Relaxed structures: NiCu

In NiCu, every Ni atom was replaced by Ir or Au. Each began in the structure of NiCu, and the atoms and the lattice relaxed within its symmetry.

NiCu (P4/mmm), relaxed in LDA (SIESTA):
{"group": "P4/mmm", "cell": {"a": 2.43, "c": 3.506}, "sites": [["Cu", "1d", 0.5, 0.5, 0.5], ["Ni", "1a", 0, 0, 0]]}

AuCu (P4/mmm), relaxed in PBE (GPAW):
{"group": "P4/mmm", "cell": {"a": 2.925, "c": 3.535}, "sites": [["Au", "1a", 0, 0, 0], ["Cu", "1d", 0.5, 0.5, 0.5]]}

IrCu (P4/mmm), held on the lattice of NiCu, relaxed in PBEsol (VASP):
{"group": "P4/mmm", "cell": {"a": 2.466, "c": 3.551}, "sites": [["Cu", "1d", 0.5, 0.5, 0.5], ["Ir", "1a", 0, 0, 0]]}

IrCu (P4/mmm), held on the lattice of NiCu, relaxed in PBE (GPAW):
{"group": "P4/mmm", "cell": {"a": 2.51, "c": 3.613}, "sites": [["Cu", "1d", 0.5, 0.5, 0.5], ["Ir", "1a", 0, 0, 0]]}

IrCu (P4/mmm), held on the lattice of NiCu, relaxed in LDA (SIESTA):
{"group": "P4/mmm", "cell": {"a": 2.43, "c": 3.506}, "sites": [["Cu", "1d", 0.5, 0.5, 0.5], ["Ir", "1a", 0, 0, 0]]}
